Relaxed structures: GaAlSb2

A uniaxial stress strained GaAlSb2 along [100]. Positive strain is tensile. Indices refer to the conventional cell of the ordered crystal (Cm). On the cubic axes of the simpler crystal in which Al and Ga aren't told apart, [100] is of the type <332>. The atoms and the rest of the lattice relaxed, so that the only stress is the imposed one.

GaAlSb2 (Cm), relaxed in PBEsol (VASP):
{"group": "Cm", "cell": {"a": 14.401, "b": 4.345, "c": 15.039, "beta": 100.06}, "sites": [["Al", "2a", 0.0003, 0.5, 0.7507], ["Al", "2a", 0.25, 0.5, 0.6254], ["Al", "2a", 0.25, 0, 0.3745], ["Al", "2a", 0.4993, 0, 0.2495], ["Ga", "2a", 0.0004, 0, 0], ["Ga", "2a", 0.2495, 0.5, 0.1236], ["Ga", "2a", 0.2506, 0, 0.8764], ["Ga", "2a", 0.4999, 0.5, 0.5], ["Sb", "2a", 0.0618, 0, 0.3442], ["Sb", "2a", 0.0619, 0.5, 0.5931], ["Sb", "2a", 0.0627, 0.5, 0.0929], ["Sb", "2a", 0.0636, 0, 0.8448], ["Sb", "2a", 0.3112, 0, 0.2169], ["Sb", "2a", 0.3121, 0, 0.7203], ["Sb", "2a", 0.3133, 0.5, 0.4688], ["Sb", "2a", 0.3133, 0.5, 0.9689]]}

GaAlSb2 (Cm), +1.2% uniaxial strain along [100], relaxed in PBEsol (VASP):
{"group": "Cm", "cell": {"a": 14.574, "b": 4.338, "c": 14.997, "beta": 100.34}, "sites": [["Al", "2a", 0.2495, 0.5, 0.6251], ["Al", "2a", 0.2495, 0, 0.3745], ["Al", "2a", 0.4988, 0, 0.2493], ["Al", "2a", 0.4998, 0, 0.7505], ["Ga", "2a", 0.2491, 0.5, 0.1235], ["Ga", "2a", 0.2501, 0, 0.8762], ["Ga", "2a", 0.4996, 0.5, 0.4999], ["Ga", "2a", 0.4999, 0.5, 0.9998], ["Sb", "2a", 0.0623, 0, 0.3443], ["Sb", "2a", 0.0623, 0.5, 0.5934], ["Sb", "2a", 0.0632, 0.5, 0.0931], ["Sb", "2a", 0.0641, 0, 0.845], ["Sb", "2a", 0.3116, 0, 0.2172], ["Sb", "2a", 0.3125, 0, 0.7203], ["Sb", "2a", 0.3137, 0.5, 0.969], ["Sb", "2a", 0.3139, 0.5, 0.469]]}

GaAlSb2 (Cm), +2.4% uniaxial strain along [100], relaxed in PBEsol (VASP):
{"group": "Cm", "cell": {"a": 14.747, "b": 4.332, "c": 14.958, "beta": 100.64}, "sites": [["Al", "2a", 0.249, 0.5, 0.6248], ["Al", "2a", 0.249, 0, 0.3744], ["Al", "2a", 0.4983, 0, 0.2491], ["Al", "2a", 0.4992, 0, 0.7503], ["Ga", "2a", 0.2488, 0.5, 0.1233], ["Ga", "2a", 0.2497, 0, 0.8759], ["Ga", "2a", 0.4993, 0.5, 0.4997], ["Ga", "2a", 0.4996, 0.5, 0.9996], ["Sb", "2a", 0.0627, 0, 0.3445], ["Sb", "2a", 0.0628, 0.5, 0.5936], ["Sb", "2a", 0.0637, 0.5, 0.0933], ["Sb", "2a", 0.0645, 0, 0.8451], ["Sb", "2a", 0.312, 0, 0.2175], ["Sb", "2a", 0.3129, 0, 0.7204], ["Sb", "2a", 0.3141, 0.5, 0.9692], ["Sb", "2a", 0.3145, 0.5, 0.4692]]}

GaAlSb2 (Cm), +3.6% uniaxial strain along [100], relaxed in PBEsol (VASP):
{"group": "Cm", "cell": {"a": 14.92, "b": 4.327, "c": 14.922, "beta": 100.95}, "sites": [["Al", "2a", 0.2485, 0, 0.3742], ["Al", "2a", 0.2486, 0.5, 0.6245], ["Al", "2a", 0.4979, 0, 0.2489], ["Al", "2a", 0.4987, 0, 0.7501], ["Ga", "2a", 0.2485, 0.5, 0.1232], ["Ga", "2a", 0.2493, 0, 0.8757], ["Ga", "2a", 0.499, 0.5, 0.4996], ["Ga", "2a", 0.4993, 0.5, 0.9994], ["Sb", "2a", 0.0631, 0, 0.3446], ["Sb", "2a", 0.0631, 0.5, 0.5939], ["Sb", "2a", 0.0641, 0.5, 0.0936], ["Sb", "2a", 0.0649, 0, 0.8452], ["Sb", "2a", 0.3124, 0, 0.2178], ["Sb", "2a", 0.3133, 0, 0.7205], ["Sb", "2a", 0.3144, 0.5, 0.9694], ["Sb", "2a", 0.3149, 0.5, 0.4693]]}

GaAlSb2 (Cm), +3.6% uniaxial strain along [100], other dimensions held, relaxed in PBEsol (VASP):
{"group": "Cm", "cell": {"a": 14.919, "b": 4.345, "c": 15.056, "beta": 100.42}, "sites": [["Al", "2a", 0.2487, 0.5, 0.6248], ["Al", "2a", 0.2488, 0, 0.3744], ["Al", "2a", 0.4981, 0, 0.2491], ["Al", "2a", 0.499, 0, 0.7503], ["Ga", "2a", 0.2487, 0.5, 0.1234], ["Ga", "2a", 0.2495, 0, 0.8758], ["Ga", "2a", 0.4991, 0.5, 0.4996], ["Ga", "2a", 0.4995, 0.5, 0.9996], ["Sb", "2a", 0.0629, 0.5, 0.5937], ["Sb", "2a", 0.0629, 0, 0.3445], ["Sb", "2a", 0.0639, 0.5, 0.0935], ["Sb", "2a", 0.0646, 0, 0.845], ["Sb", "2a", 0.3123, 0, 0.2177], ["Sb", "2a", 0.3131, 0, 0.7203], ["Sb", "2a", 0.3142, 0.5, 0.9692], ["Sb", "2a", 0.3146, 0.5, 0.4692]]}
